Relaxed structures: SnSi2

One point defect at a time was put into SnSi2: Si vacancy (next to 1 Si and 3 Sn); Sn-on-Si antisite (next to 1 Si and 3 Sn); Sn vacancy (site 2 of 2). The perfect cell has 24 atoms. Its lattice was held, and the atoms relaxed.

A neutral Si vacancy (next to 1 Si and 3 Sn) in SnSi2 (P3m1), 24-atom cell, spin-polarized, relaxed in PBE (VASP):
{"group": "P3m1", "cell": {"a": 8.296, "c": 10.184}, "sites": [["Si", "1a", 0, 0, 0.5988], ["Si", "1b", "1/3", "2/3", 0.1716], ["Si", "1c", "2/3", "1/3", 0.5145], ["Si", "3d", 0.0004, 0.5002, 0.5866], ["Si", "3d", 0.1652, 0.3305, 0.5223], ["Si", "3d", 0.3304, 0.1652, 0.1591], ["Si", "3d", 0.5013, 0.0025, 0.8192], ["Sn", "1b", "1/3", "2/3", 0.9105], ["Sn", "1c", "2/3", "1/3", 0.2509], ["Sn", "3d", 0.1645, 0.3289, 0.2602], ["Sn", "3d", 0.3034, 0.1517, 0.8984]]}

A neutral Sn-on-Si antisite (next to 1 Si and 3 Sn) in SnSi2 (P3m1), 24-atom cell, relaxed in PBE (VASP):
{"group": "P3m1", "cell": {"a": 8.296, "c": 10.184}, "sites": [["Si", "1a", 0, 0, 0.5214], ["Si", "1b", "1/3", "2/3", 0.5643], ["Si", "1c", "2/3", "1/3", 0.1601], ["Si", "3d", 0.1649, 0.3299, 0.1704], ["Si", "3d", 0.3327, 0.1663, 0.5838], ["Si", "3d", 0.3334, 0.1667, 0.8153], ["Si", "3d", 0.5014, 0.0029, 0.5131], ["Sn", "1a", 0, 0, 0.2669], ["Sn", "1b", "1/3", "2/3", 0.8146], ["Sn", "1c", "2/3", "1/3", 0.9066], ["Sn", "3d", 0.1582, 0.3165, 0.9166], ["Sn", "3d", 0.5017, 0.0035, 0.2562]]}

A neutral Sn vacancy (site 2 of 2) in SnSi2 (P3m1), 24-atom cell, spin-polarized, relaxed in PBE (VASP):
{"group": "P3m1", "cell": {"a": 8.296, "c": 10.184}, "sites": [["Si", "1a", 0, 0, 0.111], ["Si", "1b", "1/3", "2/3", 0.532], ["Si", "1c", "2/3", "1/3", 0.5813], ["Si", "1c", "2/3", "1/3", 0.8175], ["Si", "3d", 0.1318, 0.2636, 0.8325], ["Si", "3d", 0.1632, 0.3265, 0.5964], ["Si", "3d", 0.3284, 0.1642, 0.5158], ["Si", "3d", 0.5009, 0.0019, 0.1636], ["Sn", "1b", "1/3", "2/3", 0.2652], ["Sn", "3d", 0.0117, 0.5058, 0.9025], ["Sn", "3d", 0.3139, 0.157, 0.2505]]}
